Relaxed structures: GaBP2

A uniaxial stress strained GaBP2 along [0001]. Positive strain is tensile. Indices refer to the conventional cell of the ordered crystal (R3m). On the cubic axes of the simpler crystal in which B and Ga aren't told apart, [0001] is of the type <111>. The atoms and the rest of the lattice relaxed, so that the only stress is the imposed one.

GaBP2 (R3m), -1% uniaxial strain along [0001], relaxed in PBEsol (VASP):
{"group": "R3m", "cell": {"a": 3.516, "c": 17.407}, "sites": [["B", "3a", 0, 0, 0.0013], ["Ga", "3a", 0, 0, 0.5013], ["P", "3a", 0, 0, 0.1132], ["P", "3a", 0, 0, 0.6342]]}

GaBP2 (R3m), -0.5% uniaxial strain along [0001], relaxed in PBEsol (VASP):
{"group": "R3m", "cell": {"a": 3.512, "c": 17.495}, "sites": [["B", "3a", 0, 0, 0.9986], ["Ga", "3a", 0, 0, 0.4986], ["P", "3a", 0, 0, 0.3658], ["P", "3a", 0, 0, 0.887]]}

GaBP2 (R3m), +0.5% uniaxial strain along [0001], relaxed in PBEsol (VASP):
{"group": "R3m", "cell": {"a": 3.506, "c": 17.671}, "sites": [["B", "3a", 0, 0, 0.0017], ["Ga", "3a", 0, 0, 0.5016], ["P", "3a", 0, 0, 0.1127], ["P", "3a", 0, 0, 0.6341]]}

GaBP2 (R3m), +1% uniaxial strain along [0001], relaxed in PBEsol (VASP):
{"group": "R3m", "cell": {"a": 3.503, "c": 17.759}, "sites": [["B", "3a", 0, 0, 0.9982], ["Ga", "3a", 0, 0, 0.4984], ["P", "3a", 0, 0, 0.366], ["P", "3a", 0, 0, 0.8875]]}

GaBP2 (R3m), +1% uniaxial strain along [0001], other dimensions held, relaxed in PBEsol (VASP):
{"group": "R3m", "cell": {"a": 3.509, "c": 17.759}, "sites": [["B", "3a", 0, 0, 0.9982], ["Ga", "3a", 0, 0, 0.4984], ["P", "3a", 0, 0, 0.366], ["P", "3a", 0, 0, 0.8874]]}
